Relaxed structures: CsCl2

In CsCl2, every Cs atom was replaced by Na, K or Rb. Each began in the structure of CsCl2, and the atoms and the lattice relaxed within its symmetry.

CsCl2 (C2/m), relaxed in PBEsol+D3(BJ) (GPAW):
{"group": "C2/m", "cell": {"a": 20.293, "b": 4.559, "c": 4.559, "beta": 102.98}, "sites": [["Cl", "4i", 0.0557, 0.5, 0.5559], ["Cl", "4i", 0.1891, 0.5, 0.6896], ["Cs", "4i", 0.1423, 0, 0.1428]]}

CsCl2 (C2/m), relaxed in BEEF-vdW (VASP):
{"group": "C2/m", "cell": {"a": 21.815, "b": 4.867, "c": 4.867, "beta": 102.87}, "sites": [["Cl", "4i", 0.0516, 0.5, 0.5517], ["Cl", "4i", 0.1837, 0.5, 0.6839], ["Cs", "4i", 0.1485, 0, 0.1488]]}

CsCl2 (C2/m), relaxed in HSE06 (our DFT code):
{"group": "C2/m", "cell": {"a": 22.144, "b": 4.877, "c": 4.877, "beta": 102.61}, "sites": [["Cl", "4i", 0.0478, 0.5, 0.548], ["Cl", "4i", 0.1799, 0.5, 0.6804], ["Cs", "4i", 0.1596, 0, 0.1604]]}

CsCl2 (C2/m), relaxed in HISS (our DFT code):
{"group": "C2/m", "cell": {"a": 22.405, "b": 4.849, "c": 4.849, "beta": 102.11}, "sites": [["Cl", "4i", 0.0461, 0.5, 0.5467], ["Cl", "4i", 0.1795, 0.5, 0.6814], ["Cs", "4i", 0.1636, 0, 0.166]]}

NaCl2 (C2/m), relaxed in PBEsol (our DFT code):
{"group": "C2/m", "cell": {"a": 19.285, "b": 3.882, "c": 3.992, "beta": 96.04}, "sites": [["Cl", "4i", 0.0494, 0.5, 0.4138], ["Cl", "4i", 0.1816, 0.5, 0.2031], ["Na", "4i", 0.1695, 0, 0.7002]]}

NaCl2 (C2/m), relaxed in BEEF-vdW (VASP):
{"group": "C2/m", "cell": {"a": 20.63, "b": 3.931, "c": 4.02, "beta": 95.76}, "sites": [["Cl", "4i", 0.0458, 0.5, 0.4201], ["Cl", "4i", 0.1817, 0.5, 0.2089], ["Na", "4i", 0.1778, 0, 0.7083]]}

NaCl2 (C2/m), relaxed in r2SCAN (VASP):
{"group": "C2/m", "cell": {"a": 19.899, "b": 3.871, "c": 3.947, "beta": 96.28}, "sites": [["Cl", "4i", 0.0471, 0.5, 0.4183], ["Cl", "4i", 0.182, 0.5, 0.2051], ["Na", "4i", 0.1751, 0, 0.7031]]}

NaCl2 (C2/m), relaxed in HSE06 (our DFT code) (doubtful: it relaxed to a cell whose proportions differ from the given one's by over 8%):
{"group": "C2/m", "cell": {"a": 21.065, "b": 3.937, "c": 3.961, "beta": 93.28}, "sites": [["Cl", "4i", 0.0447, 0.5, 0.4243], ["Cl", "4i", 0.1827, 0.5, 0.2265], ["Na", "4i", 0.1826, 0, 0.7277]]}

NaCl2 (C2/m), relaxed in HISS (our DFT code) (doubtful: it relaxed to a cell whose proportions differ from the given one's by over 8%):
{"group": "C2/m", "cell": {"a": 21.188, "b": 3.918, "c": 3.934, "beta": 93.38}, "sites": [["Cl", "4i", 0.0438, 0.5, 0.4252], ["Cl", "4i", 0.1831, 0.5, 0.2263], ["Na", "4i", 0.184, 0, 0.7278]]}

KCl2 (C2/m), relaxed in PBEsol (our DFT code):
{"group": "C2/m", "cell": {"a": 19.602, "b": 4.332, "c": 4.426, "beta": 93.43}, "sites": [["Cl", "4i", 0.0498, 0.5, 0.4149], ["Cl", "4i", 0.1792, 0.5, 0.2186], ["K", "4i", 0.1607, 0, 0.7178]]}

KCl2 (C2/m), relaxed in BEEF-vdW (VASP):
{"group": "C2/m", "cell": {"a": 20.399, "b": 4.423, "c": 4.564, "beta": 95.49}, "sites": [["Cl", "4i", 0.0462, 0.5, 0.4113], ["Cl", "4i", 0.1772, 0.5, 0.2106], ["K", "4i", 0.1631, 0, 0.7099]]}

KCl2 (C2/m), relaxed in HISS (our DFT code):
{"group": "C2/m", "cell": {"a": 20.82, "b": 4.379, "c": 4.441, "beta": 94.16}, "sites": [["Cl", "4i", 0.044, 0.5, 0.4222], ["Cl", "4i", 0.1775, 0.5, 0.222], ["K", "4i", 0.1711, 0, 0.7216]]}

RbCl2 (C2/m), relaxed in PBEsol (our DFT code):
{"group": "C2/m", "cell": {"a": 19.954, "b": 4.538, "c": 4.607, "beta": 90.57}, "sites": [["Cl", "4i", 0.0504, 0.5, 0.42], ["Cl", "4i", 0.1793, 0.5, 0.2362], ["Rb", "4i", 0.1572, 0, 0.7392]]}

RbCl2 (C2/m), relaxed in BEEF-vdW (VASP):
{"group": "C2/m", "cell": {"a": 20.725, "b": 4.665, "c": 4.748, "beta": 92.51}, "sites": [["Cl", "4i", 0.047, 0.5, 0.4144], ["Cl", "4i", 0.1774, 0.5, 0.2272], ["Rb", "4i", 0.1587, 0, 0.7314]]}

RbCl2 (C2/m), relaxed in r2SCAN (VASP):
{"group": "C2/m", "cell": {"a": 20.313, "b": 4.579, "c": 4.629, "beta": 91.37}, "sites": [["Cl", "4i", 0.0484, 0.5, 0.4205], ["Cl", "4i", 0.1792, 0.5, 0.2349], ["Rb", "4i", 0.1589, 0, 0.7367]]}

RbCl2 (C2/m), relaxed in HSE06 (our DFT code):
{"group": "C2/m", "cell": {"a": 20.863, "b": 4.627, "c": 4.692, "beta": 91.94}, "sites": [["Cl", "4i", 0.0456, 0.5, 0.4245], ["Cl", "4i", 0.1763, 0.5, 0.2342], ["Rb", "4i", 0.1648, 0, 0.7351]]}

RbCl2 (C2/m), relaxed in HISS (our DFT code):
{"group": "C2/m", "cell": {"a": 21.043, "b": 4.595, "c": 4.649, "beta": 92.59}, "sites": [["Cl", "4i", 0.0441, 0.5, 0.4251], ["Cl", "4i", 0.1762, 0.5, 0.2319], ["Rb", "4i", 0.1676, 0, 0.7321]]}

RbCl2 (C2/m), held on the lattice of CsCl2, relaxed in PBEsol (our DFT code):
{"group": "C2/m", "cell": {"a": 20.906, "b": 4.707, "c": 4.707, "beta": 102.83}, "sites": [["Cl", "4i", 0.0527, 0.5, 0.5534], ["Cl", "4i", 0.1849, 0.5, 0.6877], ["Rb", "4i", 0.1581, 0, 0.1614]]}

RbCl2 (C2/m), held on the lattice of CsCl2, relaxed in BEEF-vdW (VASP):
{"group": "C2/m", "cell": {"a": 21.792, "b": 4.866, "c": 4.867, "beta": 102.68}, "sites": [["Cl", "4i", 0.0508, 0.5, 0.5514], ["Cl", "4i", 0.1839, 0.5, 0.6862], ["Rb", "4i", 0.1587, 0, 0.1613]]}

RbCl2 (C2/m), held on the lattice of CsCl2, relaxed in r2SCAN (VASP):
{"group": "C2/m", "cell": {"a": 21.246, "b": 4.767, "c": 4.767, "beta": 102.79}, "sites": [["Cl", "4i", 0.0512, 0.5, 0.5521], ["Cl", "4i", 0.1849, 0.5, 0.6886], ["Rb", "4i", 0.1595, 0, 0.1635]]}

RbCl2 (C2/m), held on the lattice of CsCl2, relaxed in HSE06 (our DFT code):
{"group": "C2/m", "cell": {"a": 22.095, "b": 4.876, "c": 4.878, "beta": 101.65}, "sites": [["Cl", "4i", 0.0473, 0.5, 0.5495], ["Cl", "4i", 0.181, 0.5, 0.6894], ["Rb", "4i", 0.1692, 0, 0.1784]]}

RbCl2 (C2/m), held on the lattice of CsCl2, relaxed in HISS (our DFT code):
{"group": "C2/m", "cell": {"a": 22.446, "b": 4.848, "c": 4.849, "beta": 102.47}, "sites": [["Cl", "4i", 0.0458, 0.5, 0.5457], ["Cl", "4i", 0.1809, 0.5, 0.6808], ["Rb", "4i", 0.1722, 0, 0.1722]]}
